Crystal record: BaPb3F8 (Pm-3m)

BaPb3F8 was modelled from PbF2 (Fm-3m) by replacing 25% of the Pb by Ba in an ordered pattern.

We optimised the atoms and lattice with plane-wave PBEsol in VASP, keeping the symmetry. We then ran the hybrid HSE06 (VASP) on the result.

Computing times, on virtual CPUs of a shared server
Method | k-points | One run
PBEsol (VASP) | 4×4×4 | 3.1 min on 1 CPU
HSE06 (VASP) | 2×2×2 | 7.9 min on 1 CPU
One run is the wall time to compute the 12-atom cell from scratch, at fixed geometry with those k-points, plus any analysis of its bands, orbitals and charges, which differs between methods.

Spin-orbit coupling is left out of the properties listed below, though the crystal holds Pb. The thermal expansion is from quasi-harmonic theory to first order, for the perfect crystal. Against 85 measured crystals, PBEsol's mean coefficient was typically 8% off in insulators and 12% in metals, mostly too low, and one time in ten a quarter off or more. The phonons were computed in supercells, with k-meshes of their own. The learned potential's expansion is only a rough guide: typically 10% off PBEsol's, and at times a third or more.

Property | PBEsol | HSE06
Band gap (eV) | 4.46 | 5.89
Formation energy (eV/atom) | −2.750 | n/a
Volume per atom (Å³) | 17.57 | n/a
Mean linear thermal expansion coefficient at 300 K (10⁻⁶/K) | 26.4 | n/a

In PBEsol the gap is direct in this ordered cell; the valence edge is mainly F p and Pb s; the conduction edge is mainly Pb p. In Quantum ESPRESSO, PBEsol gives a mean linear thermal expansion coefficient at 300 K of 28.9 × 10⁻⁶/K.

At 0 K, PBEsol finds no imaginary vibration at the zone centre. Its PBEsol energy of mixing from PbF2 and BaF2 in the Fm-3m structure is +4 meV/atom.

data_BaPb3F8
_symmetry_space_group_name_H-M 'Pm-3m'
_symmetry_Int_Tables_number 221
_cell_length_a 5.952
_cell_length_b 5.952
_cell_length_c 5.952
_cell_angle_alpha 90
_cell_angle_beta 90
_cell_angle_gamma 90
loop_
_atom_site_label
_atom_site_fract_x
_atom_site_fract_y
_atom_site_fract_z
F1 0.2546 0.2546 0.2546
Ba1 0 0 0
Pb1 0 0.5 0.5